C12H12F4CuN2 (P-1)

This crystal was modelled from C12H12Cl4CuN2 (P-1) by replacing Cl by F.

Our DFT code relaxed the cell in r2SCAN+D3(BJ), with our DFT code's soft PAW datasets, plane waves to 500 eV, Gaussian smearing of 0.1 eV. A copy was also relaxed with the hybrid HSE06+D3(BJ) (our DFT code).

Computing times, on virtual CPUs of a shared AMD EPYC server
Method | k-points | One run
r2SCAN+D3(BJ) (our DFT code) | 5×5×4 | 3.3 min on 2 CPUs
r2SCAN+D3(BJ)-ATM (our DFT code) | 5×5×4 | 92 s on 2 CPUs
HSE06+D3(BJ) (our DFT code) | 5×5×4 | 2 min on 8 CPUs
PBEsol+DMFT (w2dynamics) | 6×6×6 | not given
One run is the wall time to compute the 31-atom cell from scratch, at fixed geometry with those k-points, plus any analysis of its bands, orbitals and charges, which differs between methods. DMFT's k-points and times are for primitive cells, which can have fewer atoms, and one run covers its bands and all the iterations of its loop.

The cell's proportions changed by 29% as it relaxed. The formation energy's elemental references include diamond-cubic C. HSE06+D3(BJ) (our DFT code): In tests on layered crystals, this functional made a layer's own lattice about 1% too small, and put the layers about 3% too close. The spins were started parallel, and another order may lie lower. A review of the runs doubts the band gap and spin moment per atom from LDA (SIESTA), as the run may have ended in a false, metastable or unconverged electronic or spin state.

The crystal is triclinic, P-1 (No. 2), with a = 6.374 Å, b = 7.087 Å, c = 7.134 Å, α = 70.6°, β = 67.9°, γ = 78.0°. Its sites are H 2i (0.571, 0.260, 0.239), 2i (0.382, 0.089, 0.692), 2i (0.199, 0.247, 0.983), 2i (0.092, 0.649, 0.411), 2i (0.277, 0.518, 0.098), 2i (0.010, 0.786, 0.650); C 2i (0.679, 0.000, 0.145), 2i (0.218, 0.084, 0.020), 2i (0.137, 0.960, 0.226), 2i (0.159, 0.752, 0.257), 2i (0.261, 0.676, 0.086), 2i (0.028, 0.052, 0.397); N 2i (0.659, 0.200, 0.109); F 2i (0.235, 0.512, 0.726), 2i (0.389, 0.313, 0.430); Cu 1h (1/2, 1/2, 1/2).

Property | Method and value
Band gap (eV) | r2SCAN+D3(BJ) gives 1.71, HSE06+D3(BJ) gives 3.24
Formation energy (eV/atom) | r2SCAN+D3(BJ) gives −0.426, HSE06+D3(BJ) gives −0.390
Spin moment per atom (μB) | r2SCAN+D3(BJ) gives 0.03, HSE06+D3(BJ) gives 0.03
Volume per atom (Å³) | r2SCAN+D3(BJ) gives 9.04, HSE06+D3(BJ) gives 9.34

In r2SCAN+D3(BJ) the valence edge is mainly F p and Cu d; the conduction edge is mainly C p. In VASP, rVV10 converged to another spin state. Local-orbital LDA in the program SIESTA disagrees on the band gap, giving 0.00 eV. The hybrid DD-RSH-CAM in our DFT code has no result, as it needs a permittivity, and no sound one was reached. Dynamical mean-field theory (PBEsol+DMFT in w2dynamics; U = 9.4 eV and J = 0.98 eV on Cu d; a static U of 12 eV on F p and 6 eV on N p) describes the paramagnet at 600 K. Such results depend on U and J, and a gap is typically 0.6 eV off. The paramagnet is an insulator, whose states are 0% Cu d just below the gap and 0% just above. It has a gap of about 2.3 eV and unscreened d moments of up to 0.9 μB.